Monoclinic TaTiCo4Al10 from first principles

TaTiCo4Al10 was built from TiNi2Al5 (P2/m; itself made from Al by substitution) by replacing Ni by Co, then replacing 50% of the Ti by Ta in an ordered pattern.

Method
The geometry is from r2SCAN (our DFT code, 500 eV cutoff) under symmetry constraints. Values from the hybrid HSE06 (our DFT code) follow a separate relaxation.

Computing times, on virtual CPUs of a shared AMD EPYC server
Method | k-points | One run
r2SCAN (our DFT code) | 7×5×5 | 1.9 min on 1 CPU
r2SCAN (GPAW) | 7×5×5 | not given
OFR2 (VASP) | 7×5×5 | not given
r2SCAN+rVV10 (our DFT code) | 7×5×5 | 77 s on 1 CPU
HSE06 (our DFT code) | 7×5×5 | 57 s on 8 CPUs
HISS (our DFT code) | 7×5×5 | 78 s on 6 CPUs
One run is the wall time to compute the 16-atom cell from scratch, at fixed geometry with those k-points, plus any analysis of its bands, orbitals and charges, which differs between methods.

The properties listed below are for a state with no moment on Co. HSE06 tends to make a metal's bands too wide and its moments too large, so a GGA is often nearer to measurement. The density of states is a broadened average over interpolated bands, and can be 20% or more from the value at the Fermi level itself. The k-mesh alone can make changes of about 3% in the density of states, so its trend here is hardly resolved.

Structure
The crystal is monoclinic (C2/m). Its primitive cell in fractional coordinates:
a, b, c = 5.394, 7.176, 7.176 Å; α, β, γ = 101.92°, 111.42°, 111.42°
Al 0 0.2506 0.7494
Al 0 0.7494 0.2506
Al 0.4956 0.6227 0.8749
Al 0.5044 0.1251 0.3773
Al 0.5 0 0
Al 0.5 0.5 0.5
Al 0.5044 0.3773 0.1251
Al 0.4956 0.8749 0.6227
Al 0.5 0.2507 0.7493
Al 0.5 0.7493 0.2507
Ta 0 0 0
Ti 0 0.5 0.5
Co 0.9974 0.1252 0.3715
Co 0.0026 0.6285 0.8748
Co 0.0026 0.8748 0.6285
Co 0.9974 0.3715 0.1252

Properties
Method | Formation energy (eV/atom) | Volume per atom (Å³) | Density of states within 0.4 eV of E_F (states/eV per atom)
r2SCAN | −0.130 | 13.84 | 0.54
HSE06 | −0.034 | 13.83 | 0.36

It has no band gap in r2SCAN. It has none in HSE06 or HISS either. The machine-learned potential SevenNet-0 disagrees on the formation energy, giving −0.310 eV/atom. The force field EAM disagrees on the volume per atom, giving 15.13 Å³.

Stability
At 0 K, PBEsol in our DFT code finds it unstable, with imaginary vibration at the zone centre (down to 59i cm⁻¹).